Relaxed structures: Nb4Pt5Sn5

In Nb4Pt5Sn5, one Pt atom in 10 (7-fold site) was replaced by Al, Ni or Zn. All runs used one cell of 28 atoms, in which the atoms and the lattice relaxed.

Nb4Pt5Sn5 (P1), relaxed in r2SCAN:
28
Lattice="-4.915 4.9148 3.1236 4.9149 4.915 3.1232 0.0004 9.8295 -6.2462" pbc="T T T"
Nb -0.969 11.786 -4.664
Pt 1.063 12.634 -3.279
Pt -2.804 10.892 -2.967
Nb -1.957 8.861 -1.581
Nb 1.957 10.799 -1.582
Sn 2.75 13.888 -1.618
Sn -2.749 15.601 -1.618
Sn 0.857 7.665 -1.505
Sn -0.857 11.995 -1.505
Nb -3.946 12.788 -1.541
Pt 3.852 11.94 -0.156
Pt 0 0 0
Pt 0 9.83 0
Pt 2.111 5.978 0.156
Pt -2.111 13.682 0.157
Nb 2.958 3.946 1.541
Nb -2.958 5.884 1.542
Sn -2.165 8.973 1.505
Sn 2.165 10.687 1.505
Sn 0 4.915 1.562
Sn 4.058 7.08 1.618
Nb 0.969 7.873 1.582
Nb -0.969 11.786 1.582
Sn 0 14.745 1.562
Pt -1.063 7.025 2.967
Pt 1.063 12.634 2.967
Pt 2.804 8.767 3.28
Sn 0.857 7.665 4.742

Nb4Pt5Sn5 (P1), relaxed in PBEsol:
28
Lattice="-4.8895 4.8893 3.1061 4.8893 4.8896 3.1054 0.0007 9.7784 -6.2107" pbc="T T T"
Nb -0.965 11.724 -4.639
Pt 1.055 12.569 -3.26
Pt -2.79 10.833 -2.95
Nb -1.945 8.813 -1.571
Nb 1.946 10.744 -1.571
Sn 2.738 13.817 -1.611
Sn -2.736 15.519 -1.61
Sn 0.852 7.626 -1.494
Sn -0.851 11.931 -1.494
Nb -3.924 12.722 -1.533
Pt 3.835 11.877 -0.154
Pt 0 0 0
Pt 0 9.779 0
Pt 2.099 5.944 0.155
Pt -2.098 13.613 0.155
Nb 2.944 3.924 1.534
Nb -2.944 5.854 1.534
Sn -2.152 8.927 1.495
Sn 2.153 10.63 1.495
Sn 0 4.889 1.553
Sn 4.038 7.042 1.611
Nb 0.965 7.833 1.572
Nb -0.965 11.724 1.572
Sn 0 14.668 1.553
Pt -1.055 6.988 2.951
Pt 1.055 12.569 2.951
Pt 2.791 8.724 3.26
Sn 0.851 7.627 4.717

Al substituting for Pt (7-fold site) in Nb4Pt5Sn5 (P1), 1 in 10, spin-polarized, relaxed in r2SCAN:
28
Lattice="-4.946 4.9524 3.17 4.854 4.9098 3.0919 0.0069 9.8894 -6.305" pbc="T T T"
Nb -0.995 11.845 -4.717
Pt 1.024 12.666 -3.297
Pt -2.824 10.961 -3
Sn 2.719 13.94 -1.66
Nb -1.98 8.911 -1.602
Nb 1.947 10.856 -1.632
Nb -3.972 12.867 -1.568
Sn -2.812 15.697 -1.634
Sn 0.893 7.801 -1.534
Sn -0.892 12.068 -1.532
Pt 3.826 11.99 -0.188
Pt 0.011 9.912 -0.099
Al 1.922 5.9 0.091
Pt -2.146 13.78 0.108
Nb 2.905 3.871 1.547
Nb -3.006 5.915 1.545
Sn 3.923 7.051 1.537
Sn -2.079 9.035 1.453
Sn 2.117 10.744 1.485
Nb -1.046 11.831 1.538
Nb 0.89 7.925 1.578
Sn -0.057 14.814 1.562
Sn -0.041 4.925 1.708
Pt -1.145 7.055 2.995
Pt 0.974 12.679 2.966
Pt 4.844 4.922 3.084
Pt 2.745 8.795 3.262
Sn 0.788 7.706 4.75

Al substituting for Pt (7-fold site) in Nb4Pt5Sn5 (P1), 1 in 10, spin-polarized, relaxed in PBEsol:
28
Lattice="-4.9143 4.9284 3.1439 4.8276 4.8883 3.0703 0.0066 9.8478 -6.2633" pbc="T T T"
Nb -0.987 11.789 -4.694
Pt 1.024 12.607 -3.281
Pt -2.809 10.906 -2.983
Sn 2.709 13.878 -1.654
Nb -1.97 8.871 -1.588
Nb 1.937 10.809 -1.62
Nb -3.944 12.812 -1.567
Sn -2.789 15.624 -1.636
Sn 0.89 7.773 -1.524
Sn -0.884 12.015 -1.528
Pt 3.811 11.938 -0.186
Pt 0.007 9.877 -0.087
Al 1.894 5.872 0.077
Pt -2.125 13.723 0.1
Nb 2.886 3.86 1.528
Nb -2.986 5.887 1.531
Sn 3.896 7.014 1.521
Sn -2.076 8.99 1.451
Sn 2.114 10.697 1.476
Nb -1.04 11.777 1.517
Nb 0.89 7.901 1.564
Sn -0.051 14.748 1.552
Sn -0.037 4.899 1.702
Pt 0.967 12.622 2.946
Pt -1.125 7.019 2.968
Pt 4.816 4.901 3.057
Pt 2.744 8.758 3.239
Sn 0.791 7.671 4.715

Ni substituting for Pt (7-fold site) in Nb4Pt5Sn5 (P1), 1 in 10, relaxed in r2SCAN:
28
Lattice="-4.8792 4.8825 3.1039 4.9105 4.9017 3.1229 0.0072 9.7743 -6.2112" pbc="T T T"
Nb -0.941 11.726 -4.638
Pt 1.084 12.592 -3.263
Pt -2.772 10.833 -2.946
Sn 2.765 13.823 -1.595
Sn -2.697 15.525 -1.607
Nb -1.928 8.811 -1.545
Nb 1.964 10.754 -1.55
Sn -0.829 11.934 -1.481
Nb -3.906 12.723 -1.52
Sn 0.892 7.552 -1.442
Pt 3.869 11.889 -0.114
Pt 0.015 9.765 0.023
Ni 2.116 5.948 0.157
Pt -2.085 13.608 0.179
Nb 2.943 3.991 1.501
Sn 0.065 4.921 1.48
Nb -2.918 5.851 1.53
Sn -2.186 8.976 1.547
Sn 2.164 10.635 1.515
Sn 3.977 6.982 1.565
Nb 1.023 7.793 1.551
Nb -0.977 11.705 1.627
Sn 0.028 14.667 1.57
Pt -1.026 7.001 2.935
Pt 1.076 12.579 2.988
Pt -4.875 4.887 3.097
Pt 2.838 8.727 3.266
Sn 0.877 7.632 4.717

Ni substituting for Pt (7-fold site) in Nb4Pt5Sn5 (P1), 1 in 10, relaxed in PBEsol:
28
Lattice="-4.852 4.8557 3.0852 4.8872 4.8769 3.1071 0.0074 9.7214 -6.1746" pbc="T T T"
Nb -0.935 11.662 -4.611
Pt 1.078 12.527 -3.243
Pt -2.756 10.772 -2.929
Sn 2.755 13.75 -1.586
Sn -2.68 15.44 -1.599
Nb -1.916 8.761 -1.533
Nb 1.954 10.698 -1.537
Sn -0.821 11.868 -1.469
Nb -3.882 12.654 -1.512
Sn 0.886 7.508 -1.43
Pt 3.854 11.825 -0.11
Pt 0.016 9.711 0.025
Ni 2.106 5.914 0.156
Pt -2.071 13.537 0.179
Nb 2.932 3.97 1.495
Sn 0.068 4.897 1.466
Nb -2.901 5.822 1.523
Nb 1.024 7.752 1.542
Sn -2.177 8.932 1.538
Sn 2.153 10.578 1.506
Sn 3.957 6.942 1.559
Nb -0.97 11.642 1.619
Sn 0.031 14.589 1.561
Pt -1.015 6.964 2.918
Pt 1.071 12.514 2.974
Pt -4.847 4.86 3.079
Pt 2.828 8.684 3.248
Sn 0.875 7.592 4.692

Zn substituting for Pt (7-fold site) in Nb4Pt5Sn5 (P1), 1 in 10, spin-polarized, relaxed in r2SCAN:
28
Lattice="-4.929 4.9265 3.1516 4.8797 4.9088 3.1019 0.0138 9.8463 -6.2709" pbc="T T T"
Nb -0.974 11.801 -4.688
Pt 1.05 12.639 -3.281
Pt -2.804 10.916 -2.975
Nb -1.957 8.873 -1.58
Nb 1.958 10.816 -1.598
Sn 2.743 13.901 -1.636
Sn -2.78 15.63 -1.61
Sn 0.894 7.712 -1.502
Sn -0.863 12.017 -1.513
Nb -3.949 12.813 -1.544
Pt 3.849 11.954 -0.163
Pt 0.024 9.849 -0.06
Zn 1.964 5.903 0.05
Pt -2.12 13.714 0.144
Nb 2.913 3.91 1.534
Nb -2.98 5.891 1.55
Sn 3.944 7.026 1.534
Sn -2.097 9.004 1.492
Sn 2.143 10.704 1.498
Nb -0.976 11.808 1.549
Sn -0.017 4.93 1.646
Nb 0.936 7.877 1.58
Sn -0.017 14.767 1.572
Pt -1.119 7.033 3.003
Pt 1.032 12.649 2.984
Pt 4.872 4.923 3.1
Pt 2.779 8.767 3.265
Sn 0.817 7.689 4.749

Zn substituting for Pt (7-fold site) in Nb4Pt5Sn5 (P1), 1 in 10, spin-polarized, relaxed in PBEsol (doubtful):
28
Lattice="-4.8902 4.8993 3.1185 4.8573 4.8869 3.0863 0.008 9.8013 -6.2287" pbc="T T T"
Nb -0.962 11.739 -4.664
Pt 1.061 12.581 -3.268
Pt -2.787 10.856 -2.96
Nb -1.948 8.832 -1.566
Nb 1.949 10.766 -1.583
Nb -3.917 12.757 -1.551
Sn 2.735 13.837 -1.625
Sn -2.736 15.551 -1.624
Sn 0.888 7.672 -1.499
Sn -0.849 11.95 -1.51
Pt 3.835 11.9 -0.161
Pt -0.004 0.02 -0.004
Pt 0.028 9.805 -0.04
Zn 1.915 5.873 0.076
Pt -2.094 13.647 0.133
Nb 2.9 3.893 1.516
Nb -2.957 5.867 1.528
Sn 3.914 6.985 1.526
Sn -2.115 8.975 1.483
Sn 2.152 10.652 1.494
Nb -0.998 11.733 1.545
Sn -0.002 4.895 1.622
Nb 0.943 7.868 1.571
Sn -0.007 14.69 1.556
Pt -1.073 7.005 2.947
Pt 1.024 12.587 2.958
Pt 2.788 8.727 3.254
Sn 0.829 7.649 4.718
